Sr3RuSb2O6 (P-3m1)

This crystal was derived from Ba3FeSb2O6 (P-3m1) by replacing Fe by Ru, then replacing Ba by Sr.

Structure relaxed by r2SCAN in the program VASP. Also run on that structure: the hybrid HSE06 (VASP). Relaxed separately: PBEsol (VASP) and the machine-learned potential MACE-MPA-0.

Computing times, on virtual CPUs of a shared AMD EPYC server
Method | k-points | One run
r2SCAN (VASP) | 7×7×5 | not given
r2SCAN (GPAW) | 7×7×5 | 11 min on 8 CPUs
PBEsol (VASP) | 7×7×5 | not given
OFR2 (VASP) | 7×7×5 | not given
HSE06 (VASP) | 8×8×6 | not given
MACE-MPA-0 | n/a | under 1 s on 1 CPU
PBEsol+DMFT (w2dynamics) | 8×8×6 | not given
One run is the wall time to compute the 12-atom cell from scratch, at fixed geometry with those k-points, plus any analysis of its bands, orbitals and charges, which differs between methods. HSE06 (VASP) takes its exact exchange from every second k-point along each axis. DMFT's k-points and times are for primitive cells, which can have fewer atoms, and one run covers its bands and all the iterations of its loop.

A machine-learned potential finds that this structure, once disturbed, distorts and gains at least 21 meV per atom. HSE06 tends to make a metal's bands too wide and its moments too large, so a GGA is often nearer to measurement. The density of states is a broadened average over interpolated bands, and can be 20% or more from the value at the Fermi level itself. The k-mesh alone can make changes of about 3% in the density of states, so its trend here is hardly resolved.

Method | Formation energy (eV/atom) | Volume per atom (Å³) | Density of states within 0.4 eV of E_F (states/eV per atom)
r2SCAN | −1.896 | 15.45 | 0.31
HSE06 | n/a | n/a | 0.21
PBEsol | −1.773 | 15.11 | 0.36
MACE-MPA-0 | −1.760 | 16.22 | n/a

It has no band gap in r2SCAN, and the states at the Fermi level are mainly Ru d and O p. It has none in HSE06 either. Dynamical mean-field theory (PBEsol+DMFT in w2dynamics; U = 4.8 eV and J = 0.62 eV on Ru d; a static U of 8 eV on O p and 2 eV on Sb p) describes the paramagnet at 600 K. Such results depend on U and J, and some true Mott insulators stay metals. The paramagnet is a Fermi liquid. It has a mass enhancement of 1.0 and no large unscreened d moment.

At 0 K, MACE-MPA-0 finds it unstable, with imaginary vibration at the zone centre (down to 168i cm⁻¹).

data_Sr3RuSb2O6
_symmetry_space_group_name_H-M 'P-3m1'
_symmetry_Int_Tables_number 164
_cell_length_a 5.657
_cell_length_b 5.657
_cell_length_c 6.69
_cell_angle_alpha 90
_cell_angle_beta 90
_cell_angle_gamma 120
loop_
_atom_site_label
_atom_site_fract_x
_atom_site_fract_y
_atom_site_fract_z
O1 0.342 0.171 0.3133
Ru1 0 0 0.5
Sb1 0.6667 0.3333 0.1224
Sr1 0 0 0
Sr2 0.3333 0.6667 0.3769